Relaxed structures: TiPtS2Se2

In TiPtS2Se2, one Ti atom in 4 was replaced by Sc, V or Fe. All runs used one cell of 24 atoms, in which the atoms and the lattice relaxed.

TiPtS2Se2 (P-3m1), relaxed in rev-vdW-DF2 (VASP):
{"group": "P-3m1", "cell": {"a": 3.585, "c": 10.956}, "sites": [["Pt", "1a", 0, 0, 0], ["S", "2d", "1/3", "2/3", 0.3766], ["Se", "2d", "1/3", "2/3", 0.8719], ["Ti", "1b", 0, 0, 0.5]]}

Sc substituting for Ti in TiPtS2Se2 (P-3m1), 1 in 4, relaxed in rev-vdW-DF2 (VASP):
{"group": "P-3m1", "cell": {"a": 7.253, "c": 10.723}, "sites": [["Pt", "1a", 0, 0, 0], ["Pt", "3e", 0, 0.5, 0], ["S", "2d", "1/3", "2/3", 0.3739], ["S", "6i", 0.1741, 0.3482, 0.6259], ["Sc", "1b", 0, 0, 0.5], ["Se", "2d", "1/3", "2/3", 0.8714], ["Se", "6i", 0.1668, 0.3336, 0.1284], ["Ti", "3f", 0, 0.5, 0.5]]}

V substituting for Ti in TiPtS2Se2 (P-3m1), 1 in 4, spin-polarized, relaxed in rev-vdW-DF2 (VASP):
{"group": "P-3m1", "cell": {"a": 7.166, "c": 10.791}, "sites": [["Pt", "1a", 0, 0, 0], ["Pt", "3e", 0, 0.5, 0], ["S", "2d", "1/3", "2/3", 0.3743], ["S", "6i", 0.1656, 0.3313, 0.6234], ["Se", "2d", "1/3", "2/3", 0.8697], ["Se", "6i", 0.1666, 0.3331, 0.1301], ["Ti", "3f", 0, 0.5, 0.5], ["V", "1b", 0, 0, 0.5]]}

Fe substituting for Ti in TiPtS2Se2 (P-3m1), 1 in 4, spin-polarized, relaxed in rev-vdW-DF2 (VASP):
{"group": "P-3m1", "cell": {"a": 7.158, "c": 10.67}, "sites": [["Fe", "1b", 0, 0, 0.5], ["Pt", "1a", 0, 0, 0], ["Pt", "3e", 0, 0.5, 0], ["S", "2d", "1/3", "2/3", 0.373], ["S", "6i", 0.1607, 0.3213, 0.6205], ["Se", "2d", "1/3", "2/3", 0.8678], ["Se", "6i", 0.1664, 0.3328, 0.1318], ["Ti", "3f", 0, 0.5, 0.5]]}
